Relaxed structures: ZnSiN2

Biaxial strain was applied to ZnSiN2 in the (0001) plane. Positive strain is tensile. Indices refer to the conventional cell of the ordered crystal (P3m1). The atoms and the rest of the lattice relaxed, so that the only stress is the imposed one.

ZnSiN2 (P3m1), relaxed in PBEsol+U (VASP):
{"group": "P3m1", "cell": {"a": 3.027, "c": 5.137}, "sites": [["N", "1a", 0, 0, 0.844], ["N", "1c", "2/3", "1/3", 0.3931], ["Si", "1a", 0, 0, 0.5213], ["Zn", "1c", "2/3", "1/3", 0.9916]]}

ZnSiN2 (P3m1), -2% biaxial strain in the (0001) plane, relaxed in PBEsol (Quantum ESPRESSO):
{"group": "P3m1", "cell": {"a": 2.98, "c": 5.254}, "sites": [["N", "1a", 0, 0, 0.835], ["N", "1c", "2/3", "1/3", 0.3935], ["Si", "1a", 0, 0, 0.5218], ["Zn", "1c", "2/3", "1/3", 0.9997]]}

ZnSiN2 (P3m1), -2% biaxial strain in the (0001) plane, relaxed in PBEsol+U (VASP):
{"group": "P3m1", "cell": {"a": 2.966, "c": 5.183}, "sites": [["N", "1a", 0, 0, 0.8407], ["N", "1c", "2/3", "1/3", 0.3915], ["Si", "1a", 0, 0, 0.5223], ["Zn", "1c", "2/3", "1/3", 0.9956]]}

ZnSiN2 (P3m1), -2% biaxial strain in the (0001) plane, relaxed in PBE+D3(BJ) (CP2K):
{"group": "P3m1", "cell": {"a": 2.988, "c": 5.294}, "sites": [["N", "1a", 0, 0, 0.8328], ["N", "1c", "2/3", "1/3", 0.3945], ["Si", "1a", 0, 0, 0.5227], ["Zn", "1c", "2/3", "1/3", 0]]}

ZnSiN2 (P3m1), -1% biaxial strain in the (0001) plane, relaxed in PBEsol (Quantum ESPRESSO):
{"group": "P3m1", "cell": {"a": 3.01, "c": 5.23}, "sites": [["N", "1a", 0, 0, 0.8367], ["N", "1c", "2/3", "1/3", 0.3943], ["Si", "1a", 0, 0, 0.5213], ["Zn", "1c", "2/3", "1/3", 0.9976]]}

ZnSiN2 (P3m1), -1% biaxial strain in the (0001) plane, relaxed in PBEsol+U (VASP):
{"group": "P3m1", "cell": {"a": 2.997, "c": 5.16}, "sites": [["N", "1a", 0, 0, 0.8423], ["N", "1c", "2/3", "1/3", 0.3923], ["Si", "1a", 0, 0, 0.5218], ["Zn", "1c", "2/3", "1/3", 0.9936]]}

ZnSiN2 (P3m1), -1% biaxial strain in the (0001) plane, relaxed in PBE+D3(BJ) (CP2K):
{"group": "P3m1", "cell": {"a": 3.019, "c": 5.272}, "sites": [["N", "1a", 0, 0, 0.8345], ["N", "1c", "2/3", "1/3", 0.3955], ["Si", "1a", 0, 0, 0.5224], ["Zn", "1c", "2/3", "1/3", 0.9976]]}

ZnSiN2 (P3m1), +1% biaxial strain in the (0001) plane, relaxed in PBEsol (Quantum ESPRESSO):
{"group": "P3m1", "cell": {"a": 3.071, "c": 5.182}, "sites": [["N", "1a", 0, 0, 0.8401], ["N", "1c", "2/3", "1/3", 0.3959], ["Si", "1a", 0, 0, 0.5205], ["Zn", "1c", "2/3", "1/3", 0.9936]]}

ZnSiN2 (P3m1), +1% biaxial strain in the (0001) plane, relaxed in PBEsol+U (VASP):
{"group": "P3m1", "cell": {"a": 3.057, "c": 5.115}, "sites": [["N", "1a", 0, 0, 0.8456], ["N", "1c", "2/3", "1/3", 0.3939], ["Si", "1a", 0, 0, 0.5208], ["Zn", "1c", "2/3", "1/3", 0.9897]]}

ZnSiN2 (P3m1), +1% biaxial strain in the (0001) plane, relaxed in PBE+D3(BJ) (CP2K):
{"group": "P3m1", "cell": {"a": 3.08, "c": 5.227}, "sites": [["N", "1a", 0, 0, 0.8377], ["N", "1c", "2/3", "1/3", 0.3966], ["Si", "1a", 0, 0, 0.5217], ["Zn", "1c", "2/3", "1/3", 0.994]]}

ZnSiN2 (P3m1), +2% biaxial strain in the (0001) plane, relaxed in PBEsol (Quantum ESPRESSO):
{"group": "P3m1", "cell": {"a": 3.102, "c": 5.158}, "sites": [["N", "1a", 0, 0, 0.8418], ["N", "1c", "2/3", "1/3", 0.3965], ["Si", "1a", 0, 0, 0.5201], ["Zn", "1c", "2/3", "1/3", 0.9916]]}

ZnSiN2 (P3m1), +2% biaxial strain in the (0001) plane, relaxed in PBEsol+U (VASP):
{"group": "P3m1", "cell": {"a": 3.088, "c": 5.092}, "sites": [["N", "1a", 0, 0, 0.8472], ["N", "1c", "2/3", "1/3", 0.3945], ["Si", "1a", 0, 0, 0.5204], ["Zn", "1c", "2/3", "1/3", 0.9879]]}

ZnSiN2 (P3m1), +2% biaxial strain in the (0001) plane, relaxed in PBE+D3(BJ) (CP2K):
{"group": "P3m1", "cell": {"a": 3.11, "c": 5.206}, "sites": [["N", "1a", 0, 0, 0.8392], ["N", "1c", "2/3", "1/3", 0.3971], ["Si", "1a", 0, 0, 0.5212], ["Zn", "1c", "2/3", "1/3", 0.9925]]}

ZnSiN2 (P3m1), +2% biaxial strain in the (0001) plane, other dimensions held, relaxed in PBEsol (Quantum ESPRESSO):
{"group": "P3m1", "cell": {"a": 3.102, "c": 5.206}, "sites": [["N", "1a", 0, 0, 0.8406], ["N", "1c", "2/3", "1/3", 0.397], ["Si", "1a", 0, 0, 0.5211], ["Zn", "1c", "2/3", "1/3", 0.9914]]}

ZnSiN2 (P3m1), +2% biaxial strain in the (0001) plane, other dimensions held, relaxed in PBEsol+U (VASP):
{"group": "P3m1", "cell": {"a": 3.088, "c": 5.137}, "sites": [["N", "1a", 0, 0, 0.8459], ["N", "1c", "2/3", "1/3", 0.395], ["Si", "1a", 0, 0, 0.5214], ["Zn", "1c", "2/3", "1/3", 0.9877]]}

ZnSiN2 (P3m1), +2% biaxial strain in the (0001) plane, other dimensions held, relaxed in PBE+D3(BJ) (CP2K):
{"group": "P3m1", "cell": {"a": 3.11, "c": 5.25}, "sites": [["N", "1a", 0, 0, 0.8381], ["N", "1c", "2/3", "1/3", 0.3973], ["Si", "1a", 0, 0, 0.5221], ["Zn", "1c", "2/3", "1/3", 0.9925]]}
